Relaxed structures: NiV2O6

In NiV2O6, every V atom was replaced by P, Nb or Ta. Each began in the structure of NiV2O6, and the atoms and the lattice relaxed within its symmetry.

NiV2O6 (C2/m), spin-polarized, relaxed in r2SCAN (doubtful: it relaxed to a cell whose proportions differ from the given one's by over 8%):
{"group": "C2/m", "cell": {"a": 9.668, "b": 3.114, "c": 7.686, "beta": 93.79}, "sites": [["Ni", "2a", 0, 0, 0], ["O", "4i", 0.1002, 0.5, 0.8878], ["O", "4i", 0.1373, 0, 0.2001], ["O", "4i", 0.1681, 0, 0.6084], ["V", "4i", 0.2026, 0.5, 0.7183]]}

NiV2O6 (C2/m), spin-polarized, relaxed in HSE06:
{"group": "C2/m", "cell": {"a": 9.815, "b": 3.276, "c": 7.144, "beta": 91.97}, "sites": [["Ni", "2a", 0, 0, 0], ["O", "4i", 0.0997, 0.5, 0.1306], ["O", "4i", 0.1357, 0, 0.7984], ["O", "4i", 0.1898, 0, 0.4016], ["V", "4i", 0.2201, 0.5, 0.3018]]}

NiP2O6 (C2/m), spin-polarized, relaxed in PBEsol (doubtful):
{"group": "C2/m", "cell": {"a": 9.534, "b": 2.72, "c": 8.532, "beta": 93.71}, "sites": [["Ni", "2a", 0, 0, 0], ["O", "4i", 0.1225, 0.5, 0.9031], ["O", "4i", 0.1268, 0, 0.1965], ["O", "4i", 0.177, 0, 0.6649], ["P", "4i", 0.2187, 0.5, 0.7677]]}

NiP2O6 (C2/m), spin-polarized, relaxed in HSE06:
{"group": "C2/m", "cell": {"a": 9.686, "b": 2.726, "c": 8.787, "beta": 91.94}, "sites": [["Ni", "2a", 0, 0, 0], ["O", "4i", 0.12, 0.5, 0.8977], ["O", "4i", 0.1293, 0, 0.1864], ["O", "4i", 0.1885, 0, 0.6742], ["P", "4i", 0.2224, 0.5, 0.7726]]}

NiTa2O6 (C2/m), spin-polarized, unstable to distortion according to a learned potential, relaxed in r2SCAN:
{"group": "C2/m", "cell": {"a": 9.789, "b": 3.735, "c": 6.547, "beta": 115.11}, "sites": [["Ni", "2a", 0, 0, 0], ["O", "4i", 0.0126, 0, 0.7078], ["O", "4i", 0.1497, 0.5, 0.0873], ["O", "4i", 0.1962, 0.5, 0.5675], ["Ta", "4i", 0.1823, 0, 0.6473]]}

NiTa2O6 (C2/m), spin-polarized, unstable to distortion according to a learned potential, relaxed in HSE06:
{"group": "C2/m", "cell": {"a": 9.808, "b": 3.746, "c": 6.575, "beta": 115.17}, "sites": [["Ni", "2a", 0, 0, 0], ["O", "4i", 0.0138, 0, 0.707], ["O", "4i", 0.1512, 0.5, 0.0922], ["O", "4i", 0.1969, 0.5, 0.5675], ["Ta", "4i", 0.1821, 0, 0.6446]]}

NiP2O6 (C2/m), held on the lattice of NiV2O6, spin-polarized, relaxed in PBEsol (doubtful):
{"group": "C2/m", "cell": {"a": 9.631, "b": 3.226, "c": 7.111, "beta": 91.15}, "sites": [["Ni", "2a", 0, 0, 0], ["O", "4i", 0.1009, 0.5, 0.1276], ["O", "4i", 0.1303, 0, 0.7904], ["O", "4i", 0.2008, 0, 0.3721], ["P", "4i", 0.2229, 0.5, 0.2701]]}

NiP2O6 (C2/m), held on the lattice of NiV2O6, spin-polarized, relaxed in r2SCAN (doubtful: it relaxed to a cell whose proportions differ from the given one's by over 8%):
{"group": "C2/m", "cell": {"a": 9.655, "b": 3.113, "c": 7.697, "beta": 93.7}, "sites": [["Ni", "2a", 0, 0, 0], ["O", "4i", 0.1035, 0.5, 0.8888], ["O", "4i", 0.1398, 0, 0.2042], ["O", "4i", 0.1769, 0, 0.654], ["P", "4i", 0.2092, 0.5, 0.7512]]}

NiP2O6 (C2/m), held on the lattice of NiV2O6, spin-polarized, relaxed in HSE06 (doubtful: this method may have relaxed the cell to another structure than the given one):
{"group": "C2/m", "cell": {"a": 9.794, "b": 3.38, "c": 7.004, "beta": 95.27}, "sites": [["Ni", "2a", 0, 0, 0], ["O", "4i", 0.1143, 0.5, 0.1915], ["O", "4i", 0.1241, 0, 0.7674], ["O", "4i", 0.2379, 0, 0.4136], ["P", "4i", 0.2457, 0.5, 0.3274]]}
